CsTlIn2ICl3 (Cm)

This crystal was modelled from RbTlIn2I4 (P2/m) by replacing 75% of the I by Cl in an ordered pattern, then replacing Rb by Cs, then rearranging the Cl and I atoms into a pattern of space group Cm.

We optimised the atoms and lattice with plane-wave r2SCAN in our DFT code, keeping the symmetry. We then ran the hybrid HISS (our DFT code) on the result.

Computing times, on virtual CPUs of a shared AMD EPYC server
Method | k-points | One run
r2SCAN (our DFT code) | 3×3×3 | 76 s on 2 CPUs
r2SCAN (VASP) | 3×3×3 | not given
TASK (GPAW) | 3×3×3 | not given
HISS (our DFT code) | 2×2×2 | 71 s on 2 CPUs
One run is the wall time to compute the 16-atom cell from scratch, at fixed geometry with those k-points, plus any analysis of its bands, orbitals and charges, which differs between methods. Semilocal runs correct the energies, forces and stresses of HISS (our DFT code) for a coarse k-mesh, and a single run's time leaves them out.

An atom moved by 1.6 Å as the cell relaxed, so its bonds may not be those that it was built with. The cell's proportions changed by 36% as it relaxed. Spin-orbit coupling is left out of the properties listed below, though the crystal holds I and Tl. The formation energy's elemental references include the I2 molecule. HISS is a doubly range-separated hybrid on PBE, with exact exchange only at middle range.

Method | Band gap (eV) | Formation energy (eV/atom) | Volume per atom (Å³) | Harmonic-mean electron mass (m_e)
r2SCAN | 2.29 | −1.227 | 36.94 | 0.843
HISS | 2.77 | n/a | n/a | 0.776

In r2SCAN the gap is indirect; the valence edge is mainly In s and Cl p; the conduction edge is mainly In p and Tl p. The hybrid HSE06 in our DFT code has no result, as it relaxes the crystal to another structure.

At 0 K, PBEsol in our DFT code finds a vibration that is very soft or unstable. In r2SCAN another ordering, of space group P1, lies 21 meV/atom lower.

The crystal is monoclinic (Cm). Its primitive cell in POSCAR format:
CsTlIn2ICl3
1.0
-6.7027 5.1971 0.2638
-6.7027 -5.1971 0.2638
4.1175 0 8.3217
Cs In Cl I Tl
2 4 6 2 2
Direct
0.0324 0.0548 0.0042
0.5548 0.5324 0.0042
0.0202 0.5202 0.0624
0.5101 0.0101 0.8018
0.9802 0.0085 0.4661
0.5085 0.4802 0.4661
0.2198 0.3034 0.85
0.8034 0.7198 0.85
0.8121 0.7443 0.3751
0.2443 0.3121 0.3751
0.2372 0.7372 0.1909
0.7324 0.2324 0.6611
0.6323 0.1323 0.1741
0.2541 0.7541 0.706
0.4878 0.9878 0.4313
0.9703 0.4703 0.5815